IrV3O6 (R3m)

This crystal was built from TiV3O6 (R3; itself made from V2O3 by substitution) by replacing Ti by Ir.

We optimised the atoms and lattice with plane-wave PBE in Quantum ESPRESSO, keeping the symmetry. We then ran PBEsol+U (VASP; U = 3 eV on Ti d, U = 3.1 eV on V d, U = 3 eV on Cr d) and rSCAN (VASP) on the result.

Computing times, on virtual CPUs of a shared server
Method | k-points | One run
PBE (Quantum ESPRESSO) | 6×6×6 | 2.4 min on 8 CPUs
PBEsol+U (VASP) | 6×6×6 | not given
rSCAN (VASP) | 6×6×6 | not given
One run is the wall time to compute the 10-atom cell from scratch, at fixed geometry with those k-points, plus any analysis of its bands, orbitals and charges, which differs between methods.

A machine-learned potential finds that this structure, once disturbed, distorts and gains at least 11 meV per atom. The density of states is a broadened average over interpolated bands, and can be 20% or more from the value at the Fermi level itself.

The crystal is trigonal (R3m). Its primitive cell in extended XYZ format, in Å:
10
Lattice="3.0315 1.7502 6.6202 -3.0315 1.7502 6.6202 0 -3.5005 6.6202" pbc="T T T"
O 1.535 0.886 8.266
O 1.597 -0.922 11.613
O 0 1.844 11.613
O -1.597 -0.922 11.613
O -1.535 0.886 8.266
O 0 -1.773 8.266
Ir 0 0 10.894
V 0 0 18.625
V 0 0 8.747
V 0 0 1.402

Property | Method and value
Formation energy (eV/atom) | PBE gives −1.552
Volume per atom (Å³) | PBE gives 21.08
Density of states at E_F (states/eV per atom) | PBE gives 0.56, PBEsol+U gives 0.50, rSCAN gives 0.48

It has no band gap in PBE, and the states at the Fermi level are mainly V d and Ir d. In VASP, PBE gives a density of states at E_F of 0.63 states/eV per atom. The machine-learned potential CHGNet 0.3.0 has no result, as it relaxes the crystal to another structure.